Computed properties of CsTlIn2ICl3 (P1)

CsTlIn2ICl3 was modelled from RbTlIn2I4 (P2/m) by replacing 75% of the I by Cl in an ordered pattern, then replacing Rb by Cs, then rearranging the Cl and I atoms into a pattern of space group P1.

How was it computed?
r2SCAN: meta-GGA DFT (our DFT code), gave the structure
HSE06: hybrid DFT (our DFT code), relaxed for itself

Computing times, on virtual CPUs of a shared AMD EPYC server
Method | k-points | One run
r2SCAN (our DFT code) | 3×3×3 | 1.7 min on 2 CPUs
r2SCAN (VASP) | 3×3×3 | not given
LAK (VASP) | 3×3×3 | not given
HSE06 (our DFT code) | 3×3×3 | 1.8 min on 4 CPUs
HISS (our DFT code) | 2×2×2 | 77 s on 2 CPUs
One run is the wall time to compute the 16-atom cell from scratch, at fixed geometry with those k-points, plus any analysis of its bands, orbitals and charges, which differs between methods. Semilocal runs correct the energies, forces and stresses of HISS (our DFT code) for a coarse k-mesh, and a single run's time leaves them out.

An atom moved by 1.4 Å as the cell relaxed, so its bonds may not be those that it was built with. The cell's proportions changed by 35% as it relaxed. Spin-orbit coupling is left out of the properties listed below, though the crystal holds I and Tl. The formation energy's elemental references include the I2 molecule.

What does the calculation predict?
Property | Method and value
Band gap (eV) | r2SCAN gives 2.69, HSE06 gives 3.23
Formation energy (eV/atom) | r2SCAN gives −1.247, HSE06 gives −1.134
Volume per atom (Å³) | r2SCAN gives 36.84, HSE06 gives 39.40

In r2SCAN the gap is indirect; the valence edge is mainly In s, I p and Cl p; the conduction edge is mainly In p and Tl p.

What is known of its stability?
At 0 K, PBEsol in our DFT code finds a vibration that is very soft or unstable.

Where are the atoms?
The crystal is triclinic (P1). Its primitive cell in fractional coordinates:
a, b, c = 8.837, 8.736, 8.654 Å; α, β, γ = 109.5°, 107.1°, 73.71°
Cs 0.964 0.9443 0.0502
Cs 0.5806 0.5291 0.9703
In 0.0775 0.4541 0.9603
In 0.4249 0.0166 0.0104
In 0.0512 0.0215 0.5412
In 0.3888 0.5015 0.4635
Cl 0.3345 0.2344 0.8191
Cl 0.8354 0.776 0.3179
Cl 0.1676 0.265 0.1759
Cl 0.2956 0.6633 0.2202
Cl 0.1879 0.8126 0.753
Cl 0.8287 0.1733 0.7467
I 0.6451 0.7555 0.688
I 0.6864 0.2877 0.2897
Tl 0.5598 0.0346 0.4725
Tl 0.9719 0.5305 0.5211